Relaxed structures: La3GaO

One point defect at a time was put into La3GaO: Ga vacancy; Ga interstitial; H interstitial. The perfect cell has 25 atoms. Its lattice was held, and the atoms relaxed.

A neutral Ga vacancy in La3GaO (P4/mmm), 25-atom cell, relaxed in r2SCAN:
{"group": "P4/m", "cell": {"a": 8.543, "c": 8.357}, "sites": [["Ga", "4k", 0.1897, 0.4052, 0.5], ["La", "1a", 0, 0, 0], ["La", "2h", 0.5, 0.5, 0.2921], ["La", "4j", 0.1988, 0.3999, 0], ["La", "8l", 0.1009, 0.7109, 0.2913], ["O", "1c", 0.5, 0.5, 0], ["O", "4j", 0.1005, 0.6978, 0]]}

A neutral Ga vacancy in La3GaO (P4/mmm), 25-atom cell, relaxed in PBEsol:
{"group": "P4/m", "cell": {"a": 8.422, "c": 8.164}, "sites": [["Ga", "4k", 0.1905, 0.4074, 0.5], ["La", "1a", 0, 0, 0], ["La", "2h", 0.5, 0.5, 0.2946], ["La", "4j", 0.1982, 0.4009, 0], ["La", "8l", 0.1006, 0.7129, 0.2942], ["O", "1c", 0.5, 0.5, 0], ["O", "4j", 0.1007, 0.6989, 0]]}

A neutral Ga interstitial in La3GaO (P4/mmm), 25-atom cell, relaxed in r2SCAN:
{"group": "P-1", "cell": {"a": 8.357, "b": 8.543, "c": 8.543, "alpha": 90.0, "beta": 90.0, "gamma": 90.0}, "sites": [["Ga", "2i", 0.3789, 0.9327, 0.4566], ["Ga", "2i", 0.4446, 0.7964, 0.1277], ["Ga", "2i", 0.4469, 0.6183, 0.6977], ["La", "1b", 0, 0, 0.5], ["La", "2i", 0.0113, 0.8, 0.101], ["La", "2i", 0.0174, 0.611, 0.7178], ["La", "2i", 0.2712, 0.6209, 0.3848], ["La", "2i", 0.2883, 0.1263, 0.1779], ["La", "2i", 0.2924, 0.4833, 0.9951], ["La", "2i", 0.2956, 0.2888, 0.5943], ["La", "2i", 0.298, 0.9216, 0.8133], ["O", "1c", 0, 0.5, 0], ["O", "2i", 0.0046, 0.9029, 0.7938], ["O", "2i", 0.008, 0.2991, 0.6007]]}

A neutral Ga interstitial in La3GaO (P4/mmm), 25-atom cell, relaxed in PBEsol:
{"group": "P-1", "cell": {"a": 8.164, "b": 8.422, "c": 8.422, "alpha": 90.0, "beta": 90.0, "gamma": 90.0}, "sites": [["Ga", "2i", 0.3766, 0.9363, 0.4505], ["Ga", "2i", 0.4447, 0.7972, 0.1235], ["Ga", "2i", 0.4468, 0.6175, 0.6993], ["La", "1b", 0, 0, 0.5], ["La", "2i", 0.0127, 0.8, 0.1025], ["La", "2i", 0.0191, 0.6096, 0.7119], ["La", "2i", 0.2734, 0.6214, 0.3834], ["La", "2i", 0.2888, 0.1304, 0.1741], ["La", "2i", 0.2948, 0.4812, 0.9971], ["La", "2i", 0.2983, 0.2883, 0.5923], ["La", "2i", 0.3007, 0.9234, 0.8093], ["O", "1c", 0, 0.5, 0], ["O", "2i", 0.0054, 0.9022, 0.7969], ["O", "2i", 0.0082, 0.299, 0.6009]]}

A neutral H interstitial in La3GaO (P4/mmm), 25-atom cell, relaxed in r2SCAN:
26
Lattice="0 0 -8.357 7.6408 -3.8204 0 -3.8204 -7.6408 0" pbc="T T T"
H 0 -5.731 -6.963
La 1.888 -9.558 -5.949
La -1.964 -5.732 -5.91
La 1.964 -5.73 -5.91
La 5.753 -5.724 -5.949
La 1.91 -1.91 -5.935
Ga 0.005 -7.639 -4.167
Ga 3.82 -7.641 -4.153
Ga -0.005 -3.822 -4.167
Ga 3.836 -3.816 -4.16
Ga 7.625 -3.825 -4.16
La 1.913 -9.552 -2.439
La -1.919 -5.742 -2.431
La 1.919 -5.719 -2.431
La 5.728 -5.729 -2.439
La 1.91 -1.91 -2.435
O -2.014 -5.728 -0.051
O 2.014 -5.733 -0.051
O 1.889 -9.514 -0.013
La -0.009 -7.66 0
La 3.82 -7.641 -0.031
O 5.752 -5.768 -0.013
La 0.009 -3.801 0
La 3.854 -3.831 -0.022
La 7.607 -3.81 -0.022
O 1.91 -1.91 -0.007

A neutral H interstitial in La3GaO (P4/mmm), 25-atom cell, relaxed in PBEsol:
26
Lattice="0 0 -8.1644 7.5328 -3.7664 0 -3.7664 -7.5328 0" pbc="T T T"
H 0 -5.65 -6.785
La 1.864 -9.414 -5.788
La -1.948 -5.657 -5.751
La 5.669 -5.651 -5.788
La 1.948 -5.642 -5.751
La 1.883 -1.883 -5.775
Ga 0.005 -7.521 -4.068
Ga 3.766 -7.533 -4.064
Ga -0.005 -3.778 -4.068
Ga 3.792 -3.754 -4.067
Ga 7.507 -3.779 -4.067
La 1.893 -9.409 -2.403
La -1.9 -5.663 -2.4
La 5.64 -5.657 -2.403
La 1.9 -5.636 -2.4
La 1.883 -1.883 -2.408
O 1.865 -9.389 -0.011
La -0.007 -7.541 -0.012
La 3.766 -7.533 -0.029
O -1.968 -5.652 -0.044
O 5.668 -5.677 -0.011
O 1.968 -5.647 -0.044
La 0.007 -3.758 -0.012
La 3.793 -3.772 -0.021
La 7.506 -3.761 -0.021
O 1.883 -1.883 -0.01
